Relaxed structures: FePd3

Films of FePd3 with (110) faces were cut to different thicknesses. Each has the bulk's composition, and bare surfaces. Indices refer to the conventional cell of the ordered crystal (Pmmm). On the cubic axes of the simpler crystal in which Fe and Pd aren't told apart, (110) is of the type {111}. The in-plane lattice was held at the bulk's, and all atoms relaxed.

The (110) surface of FePd3 (Pmmm), 4.5 Å film, spin-polarized, relaxed in PBE:
8
Lattice="5.5913 0 0 0 4.7003 0 0 0 15.2357" pbc="T T F"
Pd 1.368 0.761 6.517
Pd 4.223 0.761 6.517
Pd 2.796 3.081 6.459
Fe 0 3.084 6.671
Fe 0 1.439 8.565
Pd 1.368 3.762 8.719
Pd 4.223 3.762 8.719
Pd 2.796 1.443 8.776

The (110) surface of FePd3 (Pmmm), 6.7 Å film, spin-polarized, relaxed in PBE:
12
Lattice="5.5913 0 0 0 4.7003 0 0 0 17.4714" pbc="T T F"
Pd 2.796 3.076 6.446
Pd 1.351 0.749 6.519
Pd 4.241 0.749 6.519
Fe 0 3.057 6.666
Fe 0 1.449 8.736
Pd 2.796 1.449 8.736
Pd 1.364 3.799 8.736
Pd 4.227 3.799 8.736
Fe 0 4.541 10.805
Pd 1.351 2.149 10.952
Pd 4.241 2.149 10.952
Pd 2.796 4.523 11.026

The (110) surface of FePd3 (Pmmm), 8.9 Å film, spin-polarized, relaxed in PBE:
16
Lattice="5.5913 0 0 0 4.7003 0 0 0 19.7072" pbc="T T F"
Pd 1.349 0.722 6.516
Pd 4.243 0.722 6.516
Pd 2.796 3.05 6.458
Fe 0 3.039 6.67
Fe 0 1.406 8.731
Pd 2.796 1.425 8.727
Pd 1.352 3.77 8.74
Pd 4.239 3.77 8.74
Pd 1.352 2.202 10.967
Pd 4.239 2.202 10.967
Pd 2.796 4.548 10.98
Fe 0 4.567 10.976
Fe 0 2.934 13.037
Pd 1.349 0.551 13.191
Pd 4.243 0.551 13.191
Pd 2.796 2.923 13.249
